Relaxed structures: CaCo2O4

In CaCo2O4, one O atom in 24 (next to 4 Co) was replaced by H or N. All runs used one cell of 42 atoms, in which the atoms and the lattice relaxed.

H substituting for O (next to 4 Co) in CaCo2O4 (Cmcm), 1 in 24, relaxed in LDA:
42
Lattice="4.3581 4.6412 0.0381 -4.3581 4.6412 0.0381 0 0.0752 9.3673" pbc="T T T"
Co -1.509 3.393 0.646
Co 1.449 3.351 0.652
Co 0.009 7.976 0.719
O 0.031 2.183 0.971
O -1.491 6.819 1.014
O 1.447 6.87 1.03
O -1.472 4.092 2.34
O 1.46 4.079 2.349
Ca -0.001 5.67 2.399
Ca 2.91 5.684 2.38
O 0.017 8.721 2.377
Ca -2.908 5.713 2.469
O -0.008 2.249 3.72
O 1.451 6.877 3.747
O -1.448 6.888 3.761
Co -1.462 3.372 4.037
Co 1.452 3.378 4.054
Co 0.005 8.016 4.076
O -2.909 4.678 4.712
O -0.001 4.678 4.712
O 2.909 4.678 4.712
Co 0.005 1.339 5.349
Co -1.462 5.983 5.388
Co 1.452 5.977 5.371
O -1.448 2.467 5.664
O 1.451 2.478 5.678
O -0.008 7.106 5.705
O 0.017 0.635 7.048
Ca -2.908 3.642 6.956
Ca -0.001 3.685 7.026
Ca 2.91 3.671 7.045
O -1.472 5.263 7.085
O 1.46 5.276 7.076
O -1.491 2.536 8.411
O 1.447 2.485 8.395
O 0.031 7.172 8.454
Co 0.009 1.379 8.705
Co -1.509 5.962 8.779
Co 1.449 6.004 8.773
H -2.614 4.715 9.396
O 0.063 4.715 9.396
O 2.875 4.715 9.396
